Relaxed structures: ZnTiO3

A uniaxial stress strained ZnTiO3 along [11-20]. Positive strain is tensile. The atoms and the rest of the lattice relaxed, so that the only stress is the imposed one.

ZnTiO3 (R-3), +0.8% uniaxial strain along [11-20], relaxed in PBE (GPAW):
{"group": "P-1", "cell": {"a": 5.118, "b": 5.118, "c": 5.526, "alpha": 117.33, "beta": 90.55, "gamma": 119.41}, "sites": [["O", "2i", 0.0518, 0.8286, 0.2651], ["O", "2i", 0.2235, 0.7857, 0.7379], ["O", "2i", 0.4359, 0.4881, 0.2633], ["Ti", "2i", 0.1468, 0.2911, 0.4372], ["Zn", "2i", 0.3618, 0.7246, 0.0827]]}

ZnTiO3 (R-3), +1.6% uniaxial strain along [11-20], relaxed in PBE (GPAW):
{"group": "P-1", "cell": {"a": 5.113, "b": 5.115, "c": 5.51, "alpha": 117.09, "beta": 91.08, "gamma": 118.83}, "sites": [["O", "2i", 0.0536, 0.8311, 0.267], ["O", "2i", 0.2228, 0.784, 0.7392], ["O", "2i", 0.435, 0.4888, 0.2631], ["Ti", "2i", 0.1479, 0.2908, 0.4374], ["Zn", "2i", 0.3634, 0.7286, 0.084]]}

ZnTiO3 (R-3), +2.4% uniaxial strain along [11-20], relaxed in PBE (GPAW):
{"group": "P-1", "cell": {"a": 5.11, "b": 5.114, "c": 5.494, "alpha": 116.8, "beta": 91.62, "gamma": 118.26}, "sites": [["O", "2i", 0.056, 0.8344, 0.2694], ["O", "2i", 0.222, 0.782, 0.7404], ["O", "2i", 0.434, 0.4895, 0.2629], ["Ti", "2i", 0.149, 0.2907, 0.4378], ["Zn", "2i", 0.3655, 0.7332, 0.0861]]}

ZnTiO3 (R-3), +2.4% uniaxial strain along [11-20], other dimensions held, relaxed in PBE (GPAW):
{"group": "P-1", "cell": {"a": 5.154, "b": 5.154, "c": 5.54, "alpha": 62.64, "beta": 62.64, "gamma": 61.18}, "sites": [["O", "2i", 0.0524, 0.4372, 0.7338], ["O", "2i", 0.2213, 0.9521, 0.2623], ["O", "2i", 0.4352, 0.7771, 0.7356], ["Ti", "2i", 0.1478, 0.1456, 0.5634], ["Zn", "2i", 0.3636, 0.3584, 0.9146]]}
